Relaxed structures: Na2GaI3

The Na and Ga atoms of Na2GaI3 were arranged in different patterns on the sites that they share. All patterns used one cell of 12 atoms with 6 of these sites, and the atoms and the lattice relaxed.

Na2GaI3 (C2/m), Immm order, relaxed in HSE06 (VASP):
{"group": "C2/m", "cell": {"a": 8.023, "b": 13.922, "c": 4.626, "beta": 125.19}, "sites": [["Ga", "2a", 0, 0, 0], ["I", "2d", 0, 0.5, 0.5], ["I", "4h", 0, 0.1715, 0.5], ["Na", "4g", 0, 0.3347, 0]]}

Na2GaI3 (C2/m), Immm order, relaxed in PBEsol (VASP):
{"group": "C2/m", "cell": {"a": 7.858, "b": 13.642, "c": 4.543, "beta": 125.27}, "sites": [["Ga", "2a", 0, 0, 0], ["I", "2d", 0, 0.5, 0.5], ["I", "4h", 0, 0.1687, 0.5], ["Na", "4g", 0, 0.3341, 0]]}

Na2GaI3 (C2/m), Immm order, relaxed in r2SCAN (VASP):
{"group": "C2/m", "cell": {"a": 7.962, "b": 13.857, "c": 4.59, "beta": 125.18}, "sites": [["Ga", "2a", 0, 0, 0], ["I", "2d", 0, 0.5, 0.5], ["I", "4h", 0, 0.1716, 0.5], ["Na", "4g", 0, 0.3354, 0]]}

Na2GaI3 (C2/c), relaxed in PBEsol (VASP):
{"group": "C2/c", "cell": {"a": 7.871, "b": 13.619, "c": 7.868, "beta": 109.52}, "sites": [["Ga", "4e", 0, 0.4155, 0.75], ["I", "4c", 0.25, 0.25, 0], ["I", "8f", 0.2463, 0.0847, 0.4993], ["Na", "4e", 0, 0.0827, 0.75], ["Na", "4e", 0, 0.2517, 0.25]]}

Na2GaI3 (C2/c), relaxed in r2SCAN (VASP):
{"group": "C2/c", "cell": {"a": 7.989, "b": 13.81, "c": 7.957, "beta": 109.53}, "sites": [["Ga", "4e", 0, 0.4155, 0.75], ["I", "4c", 0.25, 0.25, 0], ["I", "8f", 0.2418, 0.0866, 0.4993], ["Na", "4e", 0, 0.0813, 0.75], ["Na", "4e", 0, 0.2531, 0.25]]}

Na2GaI3 (C2/m), C2/m order, relaxed in PBEsol (VASP):
{"group": "C2/m", "cell": {"a": 7.872, "b": 13.638, "c": 7.877, "beta": 109.46}, "sites": [["Ga", "4h", 0, 0.3338, 0.5], ["I", "4i", 0.2466, 0, 0.2473], ["I", "8j", 0.2495, 0.1655, 0.7523], ["Na", "2b", 0, 0.5, 0], ["Na", "2c", 0, 0, 0.5], ["Na", "4g", 0, 0.1682, 0]]}

Na2GaI3 (C2/m), C2/m order, relaxed in r2SCAN (VASP):
{"group": "C2/m", "cell": {"a": 7.973, "b": 13.807, "c": 7.99, "beta": 109.42}, "sites": [["Ga", "4h", 0, 0.3343, 0.5], ["I", "4i", 0.243, 0, 0.2447], ["I", "8j", 0.2494, 0.164, 0.756], ["Na", "2b", 0, 0.5, 0], ["Na", "2c", 0, 0, 0.5], ["Na", "4g", 0, 0.1696, 0]]}
